Relaxed structures: ZrSe

Films of ZrSe with (11-20) faces were cut to different thicknesses. Each has the bulk's composition, and bare surfaces. The in-plane lattice was held at the bulk's, and all atoms relaxed.

The (11-20) surface of ZrSe (P-6m2), 5.3 Å film, relaxed in r2SCAN:
6
Lattice="3.6264 0 0 0 6.1997 0 0 0 16.5297" pbc="T T F"
Se 1.813 0.993 6.237
Zr 0 2.911 6.822
Zr 0 0.277 8.265
Se 1.813 4.314 8.265
Zr 0 2.911 9.708
Se 1.813 0.993 10.293

The (11-20) surface of ZrSe (P-6m2), 5.3 Å film, relaxed in PBEsol:
6
Lattice="3.5988 0 0 0 6.1137 0 0 0 16.5297" pbc="T T F"
Se 1.799 0.966 6.268
Zr 0 2.886 6.82
Zr 0 0.277 8.265
Se 1.799 4.246 8.265
Zr 0 2.886 9.709
Se 1.799 0.966 10.262

The (11-20) surface of ZrSe (P-6m2), 10.6 Å film, relaxed in r2SCAN:
12
Lattice="3.6264 0 0 0 6.1997 0 0 0 21.8243" pbc="T T F"
Se 1.813 0.961 6.205
Zr 0 2.847 6.824
Zr 0 0.116 8.198
Se 1.813 4.248 8.202
Se 1.813 1.079 10.036
Zr 0 3.149 10.002
Zr 0 0.049 11.822
Se 1.813 4.179 11.788
Se 1.813 1.148 13.622
Zr 0 3.215 13.626
Zr 0 5.947 15
Se 1.813 4.06 15.619

The (11-20) surface of ZrSe (P-6m2), 10.6 Å film, relaxed in PBEsol:
12
Lattice="3.5988 0 0 0 6.1137 0 0 0 21.8243" pbc="T T F"
Se 1.799 0.935 6.303
Zr 0 2.842 6.826
Zr 0 0.11 8.24
Se 1.799 4.173 8.25
Se 1.799 1.064 10.043
Zr 0 3.105 10.018
Zr 0 0.048 11.806
Se 1.799 4.121 11.781
Se 1.799 1.116 13.574
Zr 0 3.166 13.584
Zr 0 5.898 14.998
Se 1.799 3.992 15.522

The (11-20) surface of ZrSe (P-6m2), 15.9 Å film, relaxed in r2SCAN:
18
Lattice="3.6264 0 0 0 6.1997 0 0 0 27.1189" pbc="T T F"
Se 1.813 0.939 6.173
Zr 0 2.818 6.798
Zr 0 0.084 8.163
Se 1.813 4.217 8.174
Se 1.813 1.063 9.994
Zr 0 3.138 9.98
Zr 0 0.041 11.772
Se 1.813 4.177 11.767
Se 1.813 1.089 13.559
Zr 0 3.156 13.559
Zr 0 0.041 15.347
Se 1.813 4.177 15.352
Se 1.813 1.063 17.124
Zr 0 3.138 17.139
Se 1.813 4.217 18.945
Zr 0 0.084 18.956
Zr 0 2.818 20.321
Se 1.813 0.939 20.946

The (11-20) surface of ZrSe (P-6m2), 15.9 Å film, relaxed in PBEsol:
18
Lattice="3.5988 0 0 0 6.1137 0 0 0 27.1189" pbc="T T F"
Se 1.799 0.91 6.313
Zr 0 2.82 6.816
Zr 0 0.084 8.245
Se 1.799 4.142 8.251
Se 1.799 1.05 10.042
Zr 0 3.091 10.022
Zr 0 0.039 11.795
Se 1.799 4.115 11.791
Se 1.799 1.07 13.559
Zr 0 3.108 13.559
Zr 0 0.039 15.324
Se 1.799 4.115 15.327
Se 1.799 1.05 17.077
Zr 0 3.091 17.097
Zr 0 0.084 18.874
Se 1.799 4.142 18.868
Zr 0 2.82 20.303
Se 1.799 0.91 20.806

The (11-20) surface of ZrSe (P-6m2), 21.2 Å film, relaxed in r2SCAN:
24
Lattice="3.6264 0 0 0 6.1997 0 0 0 32.4135" pbc="T T F"
Se 1.813 0.923 6.134
Zr 0 2.802 6.762
Zr 0 0.07 8.123
Se 1.813 4.202 8.139
Zr 0 3.125 9.943
Se 1.813 1.05 9.956
Zr 0 0.031 11.734
Se 1.813 4.166 11.731
Se 1.813 1.076 13.522
Zr 0 3.143 13.525
Zr 0 0.04 15.311
Se 1.813 4.173 15.314
Se 1.813 1.073 17.099
Zr 0 3.139 17.102
Zr 0 0.043 18.889
Se 1.813 4.176 18.892
Se 1.813 1.066 20.682
Zr 0 3.13 20.68
Zr 0 0.025 22.471
Se 1.813 4.15 22.458
Se 1.813 1.102 24.275
Zr 0 3.169 24.291
Zr 0 5.902 25.652
Se 1.813 4.022 26.279

The (11-20) surface of ZrSe (P-6m2), 21.2 Å film, relaxed in PBEsol:
24
Lattice="3.5988 0 0 0 6.1137 0 0 0 32.4135" pbc="T T F"
Se 1.799 0.894 6.316
Zr 0 2.804 6.818
Zr 0 0.068 8.244
Se 1.799 4.126 8.254
Se 1.799 1.038 10.041
Zr 0 3.079 10.023
Zr 0 0.032 11.795
Se 1.799 4.106 11.794
Se 1.799 1.059 13.561
Zr 0 3.097 13.562
Zr 0 0.038 15.325
Se 1.799 4.114 15.325
Se 1.799 1.058 17.088
Zr 0 3.095 17.089
Zr 0 0.04 18.851
Se 1.799 4.115 18.853
Se 1.799 1.049 20.62
Zr 0 3.089 20.618
Zr 0 0.022 22.39
Se 1.799 4.095 22.372
Se 1.799 1.069 24.159
Zr 0 3.125 24.17
Zr 0 5.86 25.595
Se 1.799 3.951 26.098
